Crystal record: Ti2MoS4Se2 (P3m1)

Ti2MoS4Se2 was modelled from Ti2VS4Se2 (P3m1; itself made from TiS2 by substitution) by replacing V by Mo.

Structure relaxed by rVV10 in the program VASP. Relaxed separately: r2SCAN+rVV10 (our DFT code) and LDA (our DFT code).

Computing times, on virtual CPUs of a shared Intel Xeon (Granite Rapids) server
Method | k-points | One run
rVV10 (VASP) | 10×10×2 | not given
LDA (our DFT code) | 10×10×2 | 15 s on 1 CPU
r2SCAN+rVV10 (our DFT code) | 10×10×2 | 46 s on 1 CPU
HSE06 (our DFT code) | 6×6×1 | 2.3 min on 2 CPUs
One run is the wall time to compute the 9-atom cell from scratch, at fixed geometry with those k-points, plus any analysis of its bands, orbitals and charges, which differs between methods.

A machine-learned potential finds that this structure, once disturbed, distorts and gains at least 39 meV per atom. The density of states is a broadened average over interpolated bands, and can be 20% or more from the value at the Fermi level itself. The formation energy's elemental references include the S8 molecule. The geometry comes from the rVV10 functional, which tends to make lattice constants too large, by up to about 3%.

The crystal is trigonal (P3m1). Its primitive cell in POSCAR format:
Ti2MoS4Se2
1.0
-1.7149 2.9703 0
-1.7149 -2.9703 0
0 0 17.7232
S Ti Mo Se
4 2 1 2
Direct
0.3333 0.6667 0.4128
0.6667 0.3333 0.2544
0.6667 0.3333 0.9151
0.6667 0.3333 0.5807
0 0 0.1765
0 0 0.8373
0 0 0.4968
0.3333 0.6667 0.0829
0.3333 0.6667 0.7435

Property | rVV10 | r2SCAN+rVV10 | LDA
Formation energy (eV/atom) | −1.055 | −1.205 | −1.139
Volume per atom (Å³) | 20.06 | 19.58 | 17.69
Density of states at E_F (states/eV per atom) | 0.34 | 0.29 | 0.32

It has no band gap in rVV10, and the states at the Fermi level are mainly Ti d and Mo d.